Relaxed structures: Pd8Cu

The outermost plane of Pd on both faces of a (110) film of Pd8Cu was replaced by Ni, Pt or Au. The film has 18 atoms in its cell. They relaxed, at the in-plane lattice that an earlier step gave it.

A (110) film of Pd8Cu, about 12 Å thick ({100} on the underlying cubic axes), relaxed in PBEsol:
18
Lattice="6.0823 -0.0002 0 -1.2171 3.6505 0 0 0 22.5792" pbc="T T F"
Pd 0 0 6.543
Pd 3.679 1.227 6.536
Pd 1.186 2.424 6.536
Pd 1.789 0.596 8.408
Cu -0.609 1.825 8.402
Pd 3.077 3.054 8.408
Pd 0 0 10.294
Pd 3.667 1.223 10.309
Pd 1.198 2.428 10.309
Pd 1.807 0.602 12.27
Pd -0.609 1.825 12.285
Pd 3.059 3.048 12.27
Cu 0 0 14.177
Pd 3.685 1.229 14.172
Pd 1.18 2.422 14.172
Pd 1.795 0.598 16.043
Pd -0.609 1.825 16.036
Pd 3.071 3.052 16.043

A (110) film of Pd8Cu, about 12 Å thick ({100} on the underlying cubic axes), relaxed in r2SCAN:
18
Lattice="6.0823 -0.0002 0 -1.2171 3.6505 0 0 0 22.5792" pbc="T T F"
Pd 0 0 6.444
Pd 3.679 1.227 6.442
Pd 1.186 2.424 6.442
Cu -0.609 1.825 8.344
Pd 1.78 0.593 8.352
Pd 3.085 3.057 8.352
Pd 0 0 10.273
Pd 3.667 1.223 10.287
Pd 1.198 2.428 10.287
Pd 1.806 0.602 12.293
Pd -0.609 1.825 12.307
Pd 3.059 3.048 12.293
Cu 0 0 14.236
Pd 3.694 1.232 14.227
Pd 1.171 2.419 14.227
Pd 1.795 0.598 16.138
Pd -0.609 1.825 16.135
Pd 3.071 3.052 16.138

A (110) film of Pd8Cu, about 12 Å thick ({100} on the underlying cubic axes), with Ni for the outermost Pd, spin-polarized, relaxed in PBEsol:
18
Lattice="6.0823 -0.0002 0 -1.2171 3.6505 0 0 0 22.5057" pbc="T T F"
Ni 0 0 6.758
Ni 3.738 1.246 6.752
Ni 1.127 2.404 6.752
Pd 1.81 0.604 8.306
Pd 3.055 3.047 8.306
Cu -0.609 1.825 8.4
Pd 0 0 10.246
Pd 3.659 1.22 10.268
Pd 1.206 2.43 10.268
Pd 1.814 0.605 12.238
Pd 3.051 3.045 12.238
Pd -0.609 1.825 12.26
Cu 0 0 14.105
Pd 3.663 1.221 14.2
Pd 1.202 2.429 14.2
Ni -0.609 1.825 15.748
Ni 1.735 0.579 15.754
Ni 3.13 3.072 15.754

A (110) film of Pd8Cu, about 12 Å thick ({100} on the underlying cubic axes), with Ni for the outermost Pd, spin-polarized, relaxed in r2SCAN:
18
Lattice="6.0823 -0.0002 0 -1.2171 3.6505 0 0 0 22.5057" pbc="T T F"
Ni 0 0 6.637
Ni 3.752 1.251 6.671
Ni 1.113 2.399 6.671
Pd 1.792 0.598 8.222
Pd 3.073 3.053 8.222
Cu -0.609 1.825 8.375
Pd 0 0 10.235
Pd 3.652 1.218 10.243
Pd 1.213 2.433 10.243
Pd 1.822 0.607 12.262
Pd -0.609 1.825 12.271
Pd 3.043 3.043 12.262
Cu 0 0 14.13
Pd 3.681 1.227 14.284
Pd 1.184 2.423 14.284
Ni 1.722 0.574 15.834
Ni 3.143 3.076 15.834
Ni -0.609 1.825 15.869

A (110) film of Pd8Cu, about 12 Å thick ({100} on the underlying cubic axes), with Pt for the outermost Pd, relaxed in PBEsol:
18
Lattice="6.0823 -0.0002 0 -1.2171 3.6505 0 0 0 22.5057" pbc="T T F"
Pt 0 0 6.477
Pt 3.686 1.229 6.476
Pt 1.179 2.421 6.476
Pd 1.789 0.596 8.358
Cu -0.609 1.825 8.359
Pd 3.076 3.054 8.358
Pd 0 0 10.259
Pd 3.665 1.222 10.271
Pd 1.2 2.428 10.271
Pd 1.808 0.603 12.235
Pd -0.609 1.825 12.246
Pd 3.057 3.047 12.235
Cu 0 0 14.146
Pd 3.685 1.229 14.148
Pd 1.18 2.422 14.148
Pt 1.788 0.596 16.03
Pt -0.609 1.825 16.028
Pt 3.077 3.054 16.03

A (110) film of Pd8Cu, about 12 Å thick ({100} on the underlying cubic axes), with Pt for the outermost Pd, relaxed in r2SCAN:
18
Lattice="6.0823 -0.0002 0 -1.2171 3.6505 0 0 0 22.5057" pbc="T T F"
Pt 0 0 6.389
Pt 3.688 1.23 6.385
Pt 1.177 2.421 6.385
Pd 1.78 0.594 8.301
Cu -0.609 1.825 8.301
Pd 3.085 3.057 8.301
Pd 0 0 10.237
Pd 3.666 1.222 10.246
Pd 1.2 2.428 10.246
Pd 1.808 0.603 12.259
Pd -0.609 1.825 12.269
Pd 3.057 3.047 12.259
Cu 0 0 14.205
Pd 3.693 1.231 14.205
Pd 1.172 2.419 14.205
Pt 1.785 0.595 16.12
Pt -0.609 1.825 16.116
Pt 3.08 3.055 16.12

A (110) film of Pd8Cu, about 12 Å thick ({100} on the underlying cubic axes), with Au for the outermost Pd, relaxed in PBEsol:
18
Lattice="6.0823 -0.0002 0 -1.2171 3.6505 0 0 0 22.5057" pbc="T T F"
Au 3.66 1.22 6.34
Au 1.205 2.43 6.34
Au 0 0 6.353
Pd 1.798 0.599 8.351
Cu -0.609 1.825 8.354
Pd 3.067 3.051 8.351
Pd 0 0 10.257
Pd 3.667 1.223 10.277
Pd 1.198 2.427 10.277
Pd 1.806 0.602 12.229
Pd -0.609 1.825 12.249
Pd 3.059 3.048 12.229
Cu 0 0 14.152
Pd 3.676 1.226 14.155
Pd 1.189 2.425 14.155
Au 1.814 0.605 16.165
Au -0.609 1.825 16.153
Au 3.051 3.045 16.165

A (110) film of Pd8Cu, about 12 Å thick ({100} on the underlying cubic axes), with Au for the outermost Pd, relaxed in r2SCAN:
18
Lattice="6.0823 -0.0002 0 -1.2171 3.6505 0 0 0 22.5057" pbc="T T F"
Au 0 0 6.239
Au 3.658 1.22 6.231
Au 1.207 2.431 6.231
Pd 1.788 0.596 8.281
Cu -0.609 1.825 8.301
Pd 3.077 3.054 8.281
Pd 0 0 10.234
Pd 3.665 1.222 10.249
Pd 1.2 2.428 10.249
Pd 1.809 0.603 12.257
Pd -0.609 1.825 12.271
Pd 3.057 3.047 12.257
Cu 0 0 14.205
Pd 3.686 1.229 14.225
Pd 1.18 2.421 14.225
Au 1.816 0.605 16.275
Au -0.609 1.825 16.266
Au 3.049 3.045 16.275
